Relaxed structures: Hf2Ti2SSe7

One point defect at a time was put into Hf2Ti2SSe7: S-on-Se antisite (site 5 of 7); Ti-on-Hf antisite (next to 3 S and 3 Se). The perfect cell has 36 atoms. Its lattice was held, and the atoms relaxed.

Hf2Ti2SSe7 (P3m1), relaxed in rVV10 (our DFT code):
{"group": "P3m1", "cell": {"a": 3.679, "c": 24.336}, "sites": [["Hf", "1a", 0, 0, 0.0002], ["Hf", "1a", 0, 0, 0.752], ["S", "1c", "2/3", "1/3", 0.8106], ["Se", "1b", "1/3", "2/3", 0.1906], ["Se", "1b", "1/3", "2/3", 0.4362], ["Se", "1b", "1/3", "2/3", 0.6838], ["Se", "1b", "1/3", "2/3", 0.933], ["Se", "1c", "2/3", "1/3", 0.0675], ["Se", "1c", "2/3", "1/3", 0.3147], ["Se", "1c", "2/3", "1/3", 0.5603], ["Ti", "1a", 0, 0, 0.2527], ["Ti", "1a", 0, 0, 0.4983]]}

Hf2Ti2SSe7 (P3m1), relaxed in BEEF-vdW (VASP):
{"group": "P3m1", "cell": {"a": 3.666, "c": 26.204}, "sites": [["Hf", "1a", 0, 0, 0.0007], ["Hf", "1a", 0, 0, 0.752], ["S", "1c", "2/3", "1/3", 0.8059], ["Se", "1b", "1/3", "2/3", 0.1957], ["Se", "1b", "1/3", "2/3", 0.4397], ["Se", "1b", "1/3", "2/3", 0.6891], ["Se", "1b", "1/3", "2/3", 0.9387], ["Se", "1c", "2/3", "1/3", 0.0627], ["Se", "1c", "2/3", "1/3", 0.3106], ["Se", "1c", "2/3", "1/3", 0.5546], ["Ti", "1a", 0, 0, 0.2532], ["Ti", "1a", 0, 0, 0.4971]]}

A neutral S-on-Se antisite (site 5 of 7) in Hf2Ti2SSe7 (P3m1), 36-atom cell, relaxed in r2SCAN+D3(BJ) (our DFT code):
{"group": "P31m", "cell": {"a": 6.302, "c": 24.282}, "sites": [["Hf", "3c", 0, 0.3303, 0.7502], ["Hf", "3c", 0, 0.3333, 0.0003], ["S", "1a", 0, 0, 0.6908], ["S", "3c", 0, 0.6643, 0.8086], ["Se", "1a", 0, 0, 0.1921], ["Se", "1a", 0, 0, 0.4375], ["Se", "1a", 0, 0, 0.9342], ["Se", "2b", "1/3", "2/3", 0.1921], ["Se", "2b", "1/3", "2/3", 0.4376], ["Se", "2b", "1/3", "2/3", 0.6834], ["Se", "2b", "1/3", "2/3", 0.9342], ["Se", "3c", 0, "2/3", 0.3139], ["Se", "3c", 0, 0.6667, 0.0664], ["Se", "3c", 0, 0.6673, 0.5594], ["Ti", "3c", 0, 0.3333, 0.253], ["Ti", "3c", 0, 0.3334, 0.4985]]}

A neutral S-on-Se antisite (site 5 of 7) in Hf2Ti2SSe7 (P3m1), 36-atom cell, relaxed in rVV10 (our DFT code):
{"group": "P31m", "cell": {"a": 6.372, "c": 24.336}, "sites": [["Hf", "3c", 0, 0.3302, 0.7506], ["Hf", "3c", 0, 0.3333, 0.9998], ["S", "1a", 0, 0, 0.6905], ["S", "3c", 0, 0.6642, 0.8096], ["Se", "1a", 0, 0, 0.1906], ["Se", "1a", 0, 0, 0.4369], ["Se", "1a", 0, 0, 0.9325], ["Se", "2b", "1/3", "2/3", 0.1906], ["Se", "2b", "1/3", "2/3", 0.4369], ["Se", "2b", "1/3", "2/3", 0.6826], ["Se", "2b", "1/3", "2/3", 0.9325], ["Se", "3c", 0, 0.6667, 0.3148], ["Se", "3c", 0, 0.6667, 0.0671], ["Se", "3c", 0, 0.6675, 0.5611], ["Ti", "3c", 0, 0.3333, 0.2527], ["Ti", "3c", 0, 0.3335, 0.499]]}

A neutral S-on-Se antisite (site 5 of 7) in Hf2Ti2SSe7 (P3m1), 36-atom cell, relaxed in BEEF-vdW (VASP):
{"group": "P31m", "cell": {"a": 6.35, "c": 26.204}, "sites": [["Hf", "3c", 0, 0.3304, 0.7504], ["Hf", "3c", 0, "1/3", 0], ["S", "1a", 0, 0, 0.6953], ["S", "3c", 0, 0.6642, 0.8046], ["Se", "1a", 0, 0, 0.1956], ["Se", "1a", 0, 0, 0.4411], ["Se", "1a", 0, 0, 0.938], ["Se", "2b", "1/3", "2/3", 0.1956], ["Se", "2b", "1/3", "2/3", 0.4411], ["Se", "2b", "1/3", "2/3", 0.6876], ["Se", "2b", "1/3", "2/3", 0.938], ["Se", "3c", 0, 0.6667, 0.3105], ["Se", "3c", 0, 0.6667, 0.062], ["Se", "3c", 0, 0.6671, 0.5561], ["Ti", "3c", 0, 0.3333, 0.2531], ["Ti", "3c", 0, 0.3334, 0.4985]]}

A neutral Ti-on-Hf antisite (next to 3 S and 3 Se) in Hf2Ti2SSe7 (P3m1), 36-atom cell, relaxed in r2SCAN+D3(BJ) (our DFT code):
{"group": "P31m", "cell": {"a": 6.302, "c": 24.282}, "sites": [["Hf", "1a", 0, 0, 0.9995], ["Hf", "2b", "1/3", "2/3", 0.7527], ["Hf", "2b", "1/3", "2/3", 0.9996], ["S", "3c", 0, 0.3216, 0.8076], ["Se", "3c", 0, 0.3332, 0.0657], ["Se", "3c", 0, 0.3333, 0.3139], ["Se", "3c", 0, 0.3335, 0.56], ["Se", "3c", 0, 0.6665, 0.9334], ["Se", "3c", 0, 0.6667, 0.192], ["Se", "3c", 0, 0.6667, 0.4381], ["Se", "3c", 0, 0.6748, 0.686], ["Ti", "1a", 0, 0, 0.253], ["Ti", "1a", 0, 0, 0.4992], ["Ti", "1a", 0, 0, 0.7494], ["Ti", "2b", "1/3", "2/3", 0.253], ["Ti", "2b", "1/3", "2/3", 0.499]]}

A neutral Ti-on-Hf antisite (next to 3 S and 3 Se) in Hf2Ti2SSe7 (P3m1), 36-atom cell, relaxed in rVV10 (our DFT code):
{"group": "P31m", "cell": {"a": 6.372, "c": 24.336}, "sites": [["Hf", "1a", 0, 0, 0.9991], ["Hf", "2b", "1/3", "2/3", 0.7534], ["Hf", "2b", "1/3", "2/3", 0.9992], ["S", "3c", 0, 0.3215, 0.8085], ["Se", "3c", 0, 0.3333, 0.0665], ["Se", "3c", 0, 0.3333, 0.3148], ["Se", "3c", 0, 0.3335, 0.5616], ["Se", "3c", 0, 0.6666, 0.9319], ["Se", "3c", 0, 0.6667, 0.1906], ["Se", "3c", 0, 0.6667, 0.4374], ["Se", "3c", 0, 0.6744, 0.6852], ["Ti", "1a", 0, 0, 0.2527], ["Ti", "1a", 0, 0, 0.4996], ["Ti", "1a", 0, 0, 0.7493], ["Ti", "2b", "1/3", "2/3", 0.2527], ["Ti", "2b", "1/3", "2/3", 0.4995]]}

A neutral Ti-on-Hf antisite (next to 3 S and 3 Se) in Hf2Ti2SSe7 (P3m1), 36-atom cell, relaxed in BEEF-vdW (VASP):
{"group": "P31m", "cell": {"a": 6.35, "c": 26.204}, "sites": [["Hf", "1a", 0, 0, 0.9987], ["Hf", "2b", "1/3", "2/3", 0.7533], ["Hf", "2b", "1/3", "2/3", 0.9987], ["S", "3c", 0, 0.3225, 0.8043], ["Se", "3c", 0, 0.3333, 0.0608], ["Se", "3c", 0, 0.3333, 0.3102], ["Se", "3c", 0, 0.3334, 0.557], ["Se", "3c", 0, 0.6666, 0.9367], ["Se", "3c", 0, 0.6667, 0.1953], ["Se", "3c", 0, 0.6667, 0.442], ["Se", "3c", 0, 0.6745, 0.6905], ["Ti", "1a", 0, 0, 0.2528], ["Ti", "1a", 0, 0, 0.4995], ["Ti", "1a", 0, 0, 0.7502], ["Ti", "2b", "1/3", "2/3", 0.2528], ["Ti", "2b", "1/3", "2/3", 0.4995]]}
